Relaxed structures: B6N5As

In B6N5As, every B atom was replaced by Al or Ga. Each began in the structure of B6N5As, and the atoms and the lattice relaxed within its symmetry.

Al6N5As (Cm), relaxed in r2SCAN:
{"group": "Cm", "cell": {"a": 11.89, "b": 3.258, "c": 7.729, "beta": 105.64}, "sites": [["Al", "2a", 0.0671, 0.5, 0.139], ["Al", "2a", 0.1169, 0.5, 0.7259], ["Al", "2a", 0.2212, 0, 0.4516], ["Al", "2a", 0.2548, 0, 0.0802], ["Al", "2a", 0.3904, 0.5, 0.7222], ["Al", "2a", 0.4474, 0.5, 0.3833], ["As", "2a", 0.394, 0, 0.9251], ["N", "2a", 0.026, 0, 0.6378], ["N", "2a", 0.0768, 0, 0.2737], ["N", "2a", 0.1738, 0.5, 0.9991], ["N", "2a", 0.233, 0.5, 0.5815], ["N", "2a", 0.3487, 0, 0.3307]]}

Al6N5As (Cm), relaxed in PBEsol:
{"group": "Cm", "cell": {"a": 11.89, "b": 3.261, "c": 7.744, "beta": 105.82}, "sites": [["Al", "2a", 0.066, 0.5, 0.1388], ["Al", "2a", 0.1185, 0.5, 0.727], ["Al", "2a", 0.2214, 0, 0.4521], ["Al", "2a", 0.2536, 0, 0.0817], ["Al", "2a", 0.3916, 0.5, 0.7206], ["Al", "2a", 0.4477, 0.5, 0.3831], ["As", "2a", 0.3919, 0, 0.924], ["N", "2a", 0.0276, 0, 0.6378], ["N", "2a", 0.0766, 0, 0.2732], ["N", "2a", 0.173, 0.5, 0.9992], ["N", "2a", 0.2331, 0.5, 0.581], ["N", "2a", 0.3491, 0, 0.3314]]}

Ga6N5As (Cm), relaxed in PBEsol:
{"group": "Cm", "cell": {"a": 12.325, "b": 3.294, "c": 7.94, "beta": 105.84}, "sites": [["As", "2a", 0.3968, 0, 0.9294], ["Ga", "2a", 0.0675, 0.5, 0.1369], ["Ga", "2a", 0.1158, 0.5, 0.7246], ["Ga", "2a", 0.2218, 0, 0.45], ["Ga", "2a", 0.2586, 0, 0.0762], ["Ga", "2a", 0.3905, 0.5, 0.7256], ["Ga", "2a", 0.4463, 0.5, 0.3826], ["N", "2a", 0.0237, 0, 0.6386], ["N", "2a", 0.0758, 0, 0.2761], ["N", "2a", 0.1734, 0.5, 0.9943], ["N", "2a", 0.233, 0.5, 0.587], ["N", "2a", 0.3469, 0, 0.3287]]}
